Relaxed structures: SrPdTe

In SrPdTe, one Te atom in 18 was replaced by S or I. All runs used one cell of 54 atoms, in which the atoms and the lattice relaxed.

SrPdTe (started in P63/mmc), relaxed in HISS+SOC (our DFT code):
{"group": "P-3m1", "cell": {"a": 4.652, "c": 8.493}, "sites": [["Pd", "2d", "1/3", "2/3", 0.2502], ["Sr", "1a", 0, 0, 0], ["Sr", "1b", 0, 0, 0.5], ["Te", "2d", "1/3", "2/3", 0.7501]]}

SrPdTe (started in P63/mmc), relaxed in HSE06 (VASP):
{"group": "P-3m1", "cell": {"a": 4.647, "c": 8.519}, "sites": [["Pd", "2d", "1/3", "2/3", 0.7497], ["Sr", "1a", 0, 0, 0], ["Sr", "1b", 0, 0, 0.5], ["Te", "2d", "1/3", "2/3", 0.2499]]}

S substituting for Te in SrPdTe (P63/mmc), 1 in 18, relaxed in r2SCAN (our DFT code):
{"group": "R3m", "cell": {"a": 13.89, "c": 25.515}, "sites": [["Pd", "3a", 0, 0, 0.3067], ["Pd", "3a", 0, 0, 0.6384], ["Pd", "3a", 0, 0, 0.9716], ["Pd", "9b", 0.2061, 0.103, 0.139], ["Pd", "9b", 0.2216, 0.4432, 0.4723], ["Pd", "9b", 0.2218, 0.4435, 0.1388], ["Pd", "18c", 0.0003, 0.3335, 0.6389], ["S", "3a", 0, 0, 0.1391], ["Sr", "9b", 0.1067, 0.2135, 0.2209], ["Sr", "9b", 0.107, 0.2139, 0.0575], ["Sr", "9b", 0.1095, 0.5547, 0.0559], ["Sr", "9b", 0.1095, 0.5548, 0.5559], ["Sr", "9b", 0.1109, 0.2217, 0.7216], ["Sr", "9b", 0.111, 0.5555, 0.2216], ["Te", "3a", 0, 0, 0.4716], ["Te", "3a", 0, 0, 0.806], ["Te", "9b", 0.2219, 0.4437, 0.3044], ["Te", "9b", 0.2219, 0.4438, 0.9735], ["Te", "9b", 0.2222, 0.1111, 0.9721], ["Te", "18c", 0.0038, 0.3356, 0.8055]]}

S substituting for Te in SrPdTe (P63/mmc), 1 in 18, relaxed in PBEsol (our DFT code):
{"group": "R3m", "cell": {"a": 13.729, "c": 25.166}, "sites": [["Pd", "3a", 0, 0, 0.3075], ["Pd", "3a", 0, 0, 0.6383], ["Pd", "3a", 0, 0, 0.9709], ["Pd", "9b", 0.2057, 0.1028, 0.139], ["Pd", "9b", 0.2217, 0.4434, 0.4723], ["Pd", "9b", 0.2217, 0.4434, 0.1388], ["Pd", "18c", 0.0002, 0.3335, 0.6389], ["S", "3a", 0, 0, 0.1391], ["Sr", "9b", 0.1067, 0.2134, 0.221], ["Sr", "9b", 0.1069, 0.2138, 0.0573], ["Sr", "9b", 0.1091, 0.5546, 0.5558], ["Sr", "9b", 0.1092, 0.5546, 0.056], ["Sr", "9b", 0.1109, 0.2218, 0.7216], ["Sr", "9b", 0.111, 0.5555, 0.2214], ["Te", "3a", 0, 0, 0.4714], ["Te", "3a", 0, 0, 0.8061], ["Te", "9b", 0.2219, 0.4438, 0.9738], ["Te", "9b", 0.2219, 0.4438, 0.3043], ["Te", "9b", 0.2222, 0.4444, 0.6385], ["Te", "18c", 0.004, 0.3358, 0.8055]]}

S substituting for Te in SrPdTe (P63/mmc), 1 in 18, relaxed in HISS+SOC (our DFT code):
{"group": "R3m", "cell": {"a": 13.901, "c": 25.404}, "sites": [["Pd", "3a", 0, 0, 0.3068], ["Pd", "3a", 0, 0, 0.6385], ["Pd", "3a", 0, 0, 0.9716], ["Pd", "9b", 0.2068, 0.1034, 0.1389], ["Pd", "9b", 0.2216, 0.4432, 0.4722], ["Pd", "9b", 0.2218, 0.4436, 0.1387], ["Pd", "18c", 0.0003, 0.3336, 0.639], ["S", "3a", 0, 0, 0.1393], ["Sr", "9b", 0.1068, 0.2135, 0.2207], ["Sr", "9b", 0.107, 0.214, 0.0575], ["Sr", "9b", 0.1096, 0.5548, 0.5559], ["Sr", "9b", 0.1097, 0.5549, 0.0558], ["Sr", "9b", 0.1109, 0.2218, 0.7216], ["Sr", "9b", 0.1111, 0.5555, 0.2217], ["Te", "3a", 0, 0, 0.4717], ["Te", "3a", 0, 0, 0.806], ["Te", "9b", 0.2219, 0.4437, 0.3045], ["Te", "9b", 0.2219, 0.4439, 0.9731], ["Te", "9b", 0.2221, 0.111, 0.9722], ["Te", "18c", 0.0036, 0.3355, 0.8056]]}

S substituting for Te in SrPdTe (P63/mmc), 1 in 18, relaxed in HSE06 (VASP):
{"group": "R3m", "cell": {"a": 13.886, "c": 25.485}, "sites": [["Pd", "3a", 0, 0, 0.307], ["Pd", "3a", 0, 0, 0.6385], ["Pd", "3a", 0, 0, 0.9714], ["Pd", "9b", 0.2067, 0.1033, 0.1389], ["Pd", "9b", 0.2216, 0.4433, 0.4722], ["Pd", "9b", 0.2218, 0.4436, 0.1387], ["Pd", "18c", 0.0003, 0.3336, 0.639], ["S", "3a", 0, 0, 0.1392], ["Sr", "9b", 0.1069, 0.2139, 0.2209], ["Sr", "9b", 0.1071, 0.2142, 0.0574], ["Sr", "9b", 0.1095, 0.5547, 0.5558], ["Sr", "9b", 0.1097, 0.5548, 0.0558], ["Sr", "9b", 0.111, 0.2219, 0.7216], ["Sr", "9b", 0.1111, 0.5555, 0.2217], ["Te", "3a", 0, 0, 0.4717], ["Te", "3a", 0, 0, 0.806], ["Te", "9b", 0.2219, 0.4438, 0.3045], ["Te", "9b", 0.2219, 0.4438, 0.9732], ["Te", "9b", 0.2221, 0.1111, 0.9721], ["Te", "18c", 0.0037, 0.3356, 0.8056]]}

I substituting for Te in SrPdTe (P63/mmc), 1 in 18, relaxed in r2SCAN (our DFT code):
{"group": "R3m", "cell": {"a": 13.968, "c": 25.603}, "sites": [["I", "3a", 0, 0, 0.1387], ["Pd", "3a", 0, 0, 0.3032], ["Pd", "3a", 0, 0, 0.6391], ["Pd", "3a", 0, 0, 0.9745], ["Pd", "9b", 0.2182, 0.4364, 0.8056], ["Pd", "9b", 0.2211, 0.1106, 0.472], ["Pd", "9b", 0.2221, 0.111, 0.8057], ["Pd", "18c", 0.0003, 0.3335, 0.9722], ["Sr", "9b", 0.1048, 0.5524, 0.7208], ["Sr", "9b", 0.1049, 0.5525, 0.8898], ["Sr", "9b", 0.1105, 0.2211, 0.8889], ["Sr", "9b", 0.1107, 0.2213, 0.3885], ["Sr", "9b", 0.1109, 0.2217, 0.7226], ["Sr", "9b", 0.1111, 0.2221, 0.556], ["Te", "3a", 0, 0, 0.4722], ["Te", "3a", 0, 0, 0.8059], ["Te", "9b", 0.2214, 0.1107, 0.3036], ["Te", "9b", 0.2219, 0.1109, 0.6395], ["Te", "9b", 0.222, 0.111, 0.9735], ["Te", "18c", 0.0015, 0.3348, 0.1389]]}

I substituting for Te in SrPdTe (P63/mmc), 1 in 18, relaxed in PBEsol (our DFT code):
{"group": "R3m", "cell": {"a": 13.802, "c": 25.234}, "sites": [["I", "3a", 0, 0, 0.1387], ["Pd", "3a", 0, 0, 0.3035], ["Pd", "3a", 0, 0, 0.639], ["Pd", "3a", 0, 0, 0.9742], ["Pd", "9b", 0.2195, 0.4389, 0.8056], ["Pd", "9b", 0.2213, 0.1106, 0.472], ["Pd", "9b", 0.2221, 0.111, 0.8056], ["Pd", "18c", 0.0002, 0.3334, 0.9722], ["Sr", "9b", 0.1054, 0.5527, 0.721], ["Sr", "9b", 0.1055, 0.5528, 0.8897], ["Sr", "9b", 0.1105, 0.221, 0.889], ["Sr", "9b", 0.1107, 0.2213, 0.3885], ["Sr", "9b", 0.1108, 0.2217, 0.7225], ["Sr", "9b", 0.1111, 0.5556, 0.2227], ["Te", "3a", 0, 0, 0.4723], ["Te", "3a", 0, 0, 0.8058], ["Te", "9b", 0.2215, 0.1107, 0.3036], ["Te", "9b", 0.2219, 0.111, 0.6394], ["Te", "9b", 0.222, 0.111, 0.9736], ["Te", "18c", 0, 0.3322, 0.4722]]}

I substituting for Te in SrPdTe (P63/mmc), 1 in 18, relaxed in HSE06 (VASP):
{"group": "R3m", "cell": {"a": 13.967, "c": 25.595}, "sites": [["I", "3a", 0, 0, 0.1388], ["Pd", "3a", 0, 0, 0.3032], ["Pd", "3a", 0, 0, 0.6392], ["Pd", "3a", 0, 0, 0.9747], ["Pd", "9b", 0.2188, 0.4376, 0.8055], ["Pd", "9b", 0.221, 0.1105, 0.4719], ["Pd", "9b", 0.2222, 0.1111, 0.8056], ["Pd", "18c", 0.0001, 0.3334, 0.9723], ["Sr", "9b", 0.1044, 0.5522, 0.7207], ["Sr", "9b", 0.1044, 0.5522, 0.8899], ["Sr", "9b", 0.1104, 0.2209, 0.889], ["Sr", "9b", 0.1107, 0.2214, 0.3885], ["Sr", "9b", 0.1108, 0.2216, 0.7226], ["Sr", "9b", 0.1111, 0.2222, 0.5559], ["Te", "3a", 0, 0, 0.4722], ["Te", "3a", 0, 0, 0.8059], ["Te", "9b", 0.2214, 0.1107, 0.3036], ["Te", "9b", 0.2218, 0.1109, 0.6395], ["Te", "9b", 0.222, 0.111, 0.9735], ["Te", "18c", 0.0013, 0.3345, 0.1389]]}
